Relaxed structures: HgGeSb2Te5

One point defect at a time was put into HgGeSb2Te5: Sb vacancy (site 1 of 2); Sb interstitial; O interstitial. The perfect cell has 36 atoms. Its lattice was held, and the atoms relaxed.

A neutral Sb vacancy (site 1 of 2) in HgGeSb2Te5 (P3m1), 36-atom cell, relaxed in rev-vdW-DF2 (VASP):
{"group": "P3m1", "cell": {"a": 8.666, "c": 16.738}, "sites": [["Ge", "1c", "2/3", "1/3", 0.0937], ["Ge", "3d", 0.1652, 0.3304, 0.1044], ["Hg", "1a", 0, 0, 0.8683], ["Hg", "3d", 0.0066, 0.5033, 0.8959], ["Sb", "1b", "1/3", "2/3", 0.3179], ["Sb", "3d", 0.3399, 0.17, 0.328], ["Sb", "3d", 0.3414, 0.1707, 0.674], ["Te", "1a", 0, 0, 0.2051], ["Te", "1a", 0, 0, 0.5756], ["Te", "1b", "1/3", "2/3", 0.007], ["Te", "1c", "2/3", "1/3", 0.437], ["Te", "1c", "2/3", "1/3", 0.7927], ["Te", "3d", 0.0006, 0.5003, 0.2032], ["Te", "3d", 0.016, 0.508, 0.5821], ["Te", "3d", 0.1679, 0.3358, 0.4266], ["Te", "3d", 0.173, 0.3461, 0.7914], ["Te", "3d", 0.3336, 0.1668, 0.0026]]}

A neutral Sb interstitial in HgGeSb2Te5 (P3m1), 36-atom cell, relaxed in rev-vdW-DF2 (VASP):
{"group": "P3m1", "cell": {"a": 8.666, "c": 16.738}, "sites": [["Ge", "1c", "2/3", "1/3", 0.0977], ["Ge", "3d", 0.1644, 0.3288, 0.0985], ["Hg", "1a", 0, 0, 0.9036], ["Hg", "3d", 0.5032, 0.0065, 0.9023], ["Sb", "1b", "1/3", "2/3", 0.3051], ["Sb", "1b", "1/3", "2/3", 0.5179], ["Sb", "1b", "1/3", "2/3", 0.7044], ["Sb", "3d", 0.3239, 0.1619, 0.6859], ["Sb", "3d", 0.3405, 0.1703, 0.3093], ["Te", "1a", 0, 0, 0.1992], ["Te", "1a", 0, 0, 0.5769], ["Te", "1b", "1/3", "2/3", 0.0062], ["Te", "1c", "2/3", "1/3", 0.4132], ["Te", "1c", "2/3", "1/3", 0.7946], ["Te", "3d", 0.0052, 0.5026, 0.1998], ["Te", "3d", 0.1608, 0.3216, 0.4143], ["Te", "3d", 0.167, 0.3339, 0.797], ["Te", "3d", 0.3367, 0.1683, 0.0087], ["Te", "3d", 0.5208, 0.0417, 0.5777]]}

A neutral O interstitial in HgGeSb2Te5 (P3m1), 36-atom cell, relaxed in rev-vdW-DF2 (VASP):
37
Lattice="8.6659 0 0 -4.333 7.5049 0 0 0 16.7381" pbc="T T T"
Te 2.116 3.674 0.099
Te 6.42 3.692 0.093
Te 4.254 7.442 0.093
Te -0.132 7.469 0.08
Ge -0.054 4.976 1.644
Ge 6.469 1.233 1.707
Ge 4.313 4.967 1.726
Ge 2.164 1.25 1.771
Te -0.119 2.446 3.373
Te 4.256 2.448 3.407
Te -2.246 6.176 3.393
Te 2.043 6.177 3.358
Sb 4.198 7.436 5.245
Sb 2.093 3.73 5.331
Sb -0.077 7.444 5.337
Sb 6.443 3.709 5.393
Te 1.997 1.159 6.954
Te 6.408 1.181 7.07
Te 4.23 4.941 7.055
Te -0.068 4.958 7.103
Te 3.989 2.24 9.415
Te 2.207 6.238 9.634
Te -0.002 2.498 9.67
Te -2.035 6.356 9.713
O 5.403 3.543 9.886
Sb 2.133 3.696 11.313
Sb -4.302 7.49 11.396
Sb 0.086 7.498 11.398
Sb -1.987 3.893 11.452
Te 2.191 1.244 13.264
Te 6.585 1.344 13.273
Te 4.4 4.979 13.251
Te 0.198 5.086 13.389
Hg 4.328 2.481 15.004
Hg -2.172 6.219 14.99
Hg 0.038 2.485 15.057
Hg 2.226 6.305 15.106
